Relaxed structures: AgGaTe2

In AgGaTe2, one Ag atom in 8 was replaced by Ni, In or Au. All runs used one cell of 32 atoms, in which the atoms and the lattice relaxed.

Ni substituting for Ag in AgGaTe2 (I-42d), 1 in 8, spin-polarized, relaxed in r2SCAN:
{"group": "I-4", "cell": {"a": 8.959, "c": 24.072}, "sites": [["Ag", "2a", 0, 0, 0], ["Ag", "2c", 0, 0.5, 0.25], ["Ag", "2d", 0, 0.5, 0.75], ["Ag", "8g", 0.2418, 0.7524, 0.3766], ["Ga", "4e", 0, 0, 0.2472], ["Ga", "4f", 0, 0.5, 0.5009], ["Ga", "8g", 0.2458, 0.2459, 0.3768], ["Ni", "2b", 0, 0, 0.5], ["Te", "8g", 0.0083, 0.2595, 0.9366], ["Te", "8g", 0.0089, 0.7616, 0.6885], ["Te", "8g", 0.0098, 0.2451, 0.4438], ["Te", "8g", 0.0102, 0.7558, 0.185]]}

Ni substituting for Ag in AgGaTe2 (I-42d), 1 in 8, spin-polarized, relaxed in PBEsol:
{"group": "I-4", "cell": {"a": 8.782, "c": 24.301}, "sites": [["Ag", "2a", 0, 0, 0], ["Ag", "2c", 0, 0.5, 0.25], ["Ag", "2d", 0, 0.5, 0.75], ["Ag", "8g", 0.2442, 0.7517, 0.3768], ["Ga", "4e", 0, 0, 0.2472], ["Ga", "4f", 0, 0.5, 0], ["Ga", "8g", 0.2436, 0.2452, 0.3766], ["Ni", "2b", 0, 0, 0.5], ["Te", "8g", 0.0047, 0.2376, 0.4435], ["Te", "8g", 0.0051, 0.7586, 0.6883], ["Te", "8g", 0.0072, 0.257, 0.937], ["Te", "8g", 0.0073, 0.7529, 0.1851]]}

In substituting for Ag in AgGaTe2 (I-42d), 1 in 8, relaxed in r2SCAN:
{"group": "I-4", "cell": {"a": 9.079, "c": 24.504}, "sites": [["Ag", "2a", 0, 0, 0], ["Ag", "2c", 0, 0.5, 0.25], ["Ag", "2d", 0, 0.5, 0.75], ["Ag", "8g", 0.2469, 0.7487, 0.8748], ["Ga", "4e", 0, 0, 0.2505], ["Ga", "4f", 0, 0.5, 0.5037], ["Ga", "8g", 0.2443, 0.249, 0.8717], ["In", "2b", 0, 0, 0.5], ["Te", "8g", 0.0061, 0.7602, 0.1887], ["Te", "8g", 0.0073, 0.7589, 0.688], ["Te", "8g", 0.0104, 0.2556, 0.9368], ["Te", "8g", 0.0111, 0.272, 0.4342]]}

In substituting for Ag in AgGaTe2 (I-42d), 1 in 8, relaxed in PBEsol:
{"group": "I-4", "cell": {"a": 8.949, "c": 24.498}, "sites": [["Ag", "2a", 0, 0, 0], ["Ag", "2c", 0, 0.5, 0.25], ["Ag", "2d", 0, 0.5, 0.75], ["Ag", "8g", 0.2476, 0.7482, 0.875], ["Ga", "4e", 0, 0, 0.2504], ["Ga", "4f", 0, 0.5, 0.5041], ["Ga", "8g", 0.2436, 0.2488, 0.8714], ["In", "2b", 0, 0, 0.5], ["Te", "8g", 0.0024, 0.7571, 0.1886], ["Te", "8g", 0.0043, 0.7559, 0.6881], ["Te", "8g", 0.0071, 0.2524, 0.9368], ["Te", "8g", 0.0089, 0.271, 0.434]]}

Au substituting for Ag in AgGaTe2 (I-42d), 1 in 8, relaxed in r2SCAN:
{"group": "I-4", "cell": {"a": 8.985, "c": 24.276}, "sites": [["Ag", "2a", 0, 0, 0], ["Ag", "2c", 0, 0.5, 0.25], ["Ag", "2d", 0, 0.5, 0.75], ["Ag", "8g", 0.2494, 0.7502, 0.875], ["Au", "2b", 0, 0, 0.5], ["Ga", "4e", 0, 0, 0.2496], ["Ga", "4f", 0, 0.5, 0.5002], ["Ga", "8g", 0.2485, 0.2486, 0.3753], ["Te", "8g", 0.0078, 0.2566, 0.4383], ["Te", "8g", 0.0092, 0.7599, 0.6877], ["Te", "8g", 0.0103, 0.2596, 0.9374], ["Te", "8g", 0.0104, 0.759, 0.1871]]}

Au substituting for Ag in AgGaTe2 (I-42d), 1 in 8, relaxed in PBEsol:
{"group": "I-4", "cell": {"a": 8.865, "c": 24.256}, "sites": [["Ag", "2a", 0, 0, 0], ["Ag", "2c", 0, 0.5, 0.25], ["Ag", "2d", 0, 0.5, 0.75], ["Ag", "8g", 0.2489, 0.7503, 0.8749], ["Au", "2b", 0, 0, 0.5], ["Ga", "4e", 0, 0, 0.2497], ["Ga", "4f", 0, 0.5, 0.5001], ["Ga", "8g", 0.2486, 0.2488, 0.3753], ["Te", "8g", 0.0049, 0.2546, 0.438], ["Te", "8g", 0.0065, 0.7571, 0.6876], ["Te", "8g", 0.0076, 0.7564, 0.1873], ["Te", "8g", 0.0077, 0.2569, 0.9375]]}
